Orthorhombic Mg2Pt3Al from first principles

The starting structure is a calculated one from the Alexandria database (agm005693368).

r2SCAN: meta-GGA DFT (our DFT code), gave the structure
HSE06: hybrid DFT (our DFT code), at the r2SCAN geometry
PBEsol: plane-wave DFT (our DFT code), relaxed for itself
SevenNet-0: machine-learned potential, relaxed for itself

Computing times, on virtual CPUs of a shared Intel Xeon server
Method | k-points | One run
r2SCAN (our DFT code) | 9×9×5 | 3 min on 2 CPUs
r2SCAN (VASP) | 9×9×5 | not given
PBEsol (our DFT code) | 9×9×5 | 2.1 min on 2 CPUs
v2-sregTM (VASP) | 9×9×5 | not given
HSE06 (our DFT code) | 9×9×5 | 2.2 min on 16 CPUs
SevenNet-0 | n/a | under 1 s on 1 CPU
One run is the wall time to compute the 12-atom cell from scratch, at fixed geometry with those k-points, plus any analysis of its bands, orbitals and charges, which differs between methods.

HSE06 tends to make a metal's bands too wide and its moments too large, so a GGA is often nearer to measurement. The density of states is a broadened average over interpolated bands, and can be 20% or more from the value at the Fermi level itself.

The crystal is orthorhombic (Cmmm). Its primitive cell in fractional coordinates:
a, b, c = 6.529, 6.529, 7.068 Å; α, β, γ = 90°, 90°, 143.13°
Mg 0 0 0
Mg 0 0 0.5
Mg 0.667 0.333 0
Mg 0.333 0.667 0
Al 0.6649 0.3351 0.5
Al 0.3351 0.6649 0.5
Pt 0.5 0.5 0.2623
Pt 0.5 0.5 0.7377
Pt 0.8309 0.1691 0.2697
Pt 0.1691 0.8309 0.7303
Pt 0.1691 0.8309 0.2697
Pt 0.8309 0.1691 0.7303

At 0 K, PBEsol finds no imaginary vibration at the zone centre.

Property | Method and value
Formation energy (eV/atom) | r2SCAN gives −0.997, PBEsol gives −0.921, SevenNet-0 gives −0.959
Volume per atom (Å³) | r2SCAN gives 15.06, PBEsol gives 14.95, SevenNet-0 gives 15.59
Bulk modulus (GPa) | PBEsol gives 154, SevenNet-0 gives 144
Density of states within 0.4 eV of E_F (states/eV per atom) | r2SCAN gives 0.23, HSE06 gives 0.19, PBEsol gives 0.24
Shear modulus (GPa) | PBEsol gives 78, SevenNet-0 gives 34
Debye temperature from elasticity (K) | PBEsol gives 341, SevenNet-0 gives 228

It has no band gap in r2SCAN. It has none in HSE06 either. The force field EAM has no result, as it relaxes the parent to another structure.